Orthorhombic ZrW3Si4 from first principles

ZrW3Si4 was built from ZrTi3Si4 (Pmm2; itself made from TiSi by substitution) by replacing Ti by W.

How was it computed?
The geometry is from PBEsol (VASP, 450 eV cutoff) under symmetry constraints. Values from the machine-learned potential PET-OMat-S follow a separate relaxation.

Computing times, on virtual CPUs of a shared server
Method | k-points | One run
PBEsol (VASP) | 11×5×9 | 2.9 min on 1 CPU
SCAN (VASP) | 11×5×9 | 5.2 min on 4 CPUs
PET-OMat-S | n/a | under 1 s on 1 CPU
One run is the wall time to compute the 8-atom cell from scratch, at fixed geometry with those k-points, plus any analysis of its bands, orbitals and charges, which differs between methods.

The cell's proportions changed by 38% as it relaxed. The density of states is a broadened average over interpolated bands, and can be 20% or more from the value at the Fermi level itself.

What does the calculation predict?
Property | PBEsol | PET-OMat-S
Formation energy (eV/atom) | −0.191 | −0.134
Volume per atom (Å³) | 15.32 | 15.93
Bulk modulus (GPa) | n/a | 180
Density of states at E_F (states/eV per atom) | 0.43 | n/a

It has no band gap in PBEsol, and the states at the Fermi level are mainly W d.

What is known of its stability?
At 0 K, PET-OMat-S finds no imaginary vibration in a supercell of 64 atoms.

Where are the atoms?
The crystal is orthorhombic (Pmm2). Its primitive cell in POSCAR format:
ZrW3Si4
1.0
3.0884 0 0
0 7.6546 0
0 0 5.1839
Si W Zr
4 3 1
Direct
0 0.7531 0.6204
0 0.2469 0.6204
0.5 0.2344 0.1406
0.5 0.7655 0.1406
0.5 0.5 0.4705
0.5 0 0.4734
0 0 0.9676
0 0.5 0.9728